Crystal record: BaY2Mn2O7 (I4/mmm)

The starting structure is that of BaNd2Mn2O7 (I4/mmm), with Nd replaced by Y.

VASP relaxed the atoms and the lattice in PBE+U, with PBE PAW potentials (O, Mn_pv, Y_sv, Ba_sv_GW), a 520 eV cutoff, Gaussian smearing of 0.05 eV, U = 3.9 eV on Mn d and 6×6×6 k-points along the computed cell's own vectors. r2SCAN was run once at that geometry, with no U, from the same starting spins. The spins are collinear and spin–orbit coupling is left out, so no moment has an orbital part. An atom's moment is the part within a sphere round it, so the atoms' moments needn't add up to the cell's. In a test, such moments on V to Ni lay typically 0.2 to 0.4 μB from measured ordered moments. In a test, a search of spin orders like the one below ended with antiparallel spins for three in four known antiferromagnets, and with parallel ones for seven in eight ferromagnets.

Computing times, on virtual CPUs of a shared Intel Xeon server
Method | k-points | Work | Runs | Total CPU time
PBE+U (VASP) | 6×6×6 | 1 cell of 12 atoms, relaxed | 7 | 3.7 h
r2SCAN (VASP) | 6×6×6 | 1 cell of 12 atoms, fixed geometry | 1 | 25 min
A total includes any relaxation, mostly from another method's geometry, and further runs for band edges, spin states, other properties or references, whose cells and meshes can differ.

A machine-learned potential finds that the relaxed structure, once disturbed, distorts and gains about 43 meV per atom or more. In a metal, r2SCAN tends to overstate moments. The PBE+U formation energy is against the pure elements, each relaxed by the same method but with no U on Mn. It includes the fitted corrections of Wang et al. (2021) that the Materials Project uses: −0.687 eV for each O and −1.668 eV for each Mn. In a test on known compounds, such values lay typically 0.05 eV per atom from measured enthalpies, and over 0.18 in one case of ten. It doesn't show whether the crystal is stable against other compounds.

Net spin moment of the 12-atom cell: PBE+U gives 8.00 μB, r2SCAN gives 8.00 μB
Formation energy: PBE+U gives −2.998 eV/atom
Volume: PBE+U gives 12.92 Å³ per atom

In PBE+U the state given has parallel spins, and no gap or one of under 0.1 eV. Its spins started with sizes of 5 μB on Mn. The crystal was first relaxed from a start with parallel spins, and two other patterns of signs were then tried at that geometry. The first state is the one given. The nearest other had antiparallel spins that cancel, and lay within 1 meV per atom of Mn of it, above or below. So small a difference leaves the true order open. The relaxation kept the symmetry of the atoms and their starting spins. Any distortions of under 0.02 Å were then averaged out.

The crystal is tetragonal, I4/mmm (No. 139), with a = 3.938 Å, c = 19.992 Å. These and the sites are of the conventional cell, and the computed one has 12 atoms.

Element | Site | Position | Spin moment in PBE+U (μB) | Spin moment in r2SCAN (μB)
O | 8g | 0, 1/2, 0.1130 | −0.03 | 0.02
O | 4e | 0, 0, 0.2103 | −0.01 | 0.02
O | 2a | 0, 0, 0 | −0.05 | 0.01
Mn | 4e | 0, 0, 0.1039 | 3.96 | 3.78
Y | 4e | 0, 0, 0.3171 | 0.02 | 0.02
Ba | 2b | 0, 0, 1/2 | 0.00 | 0.00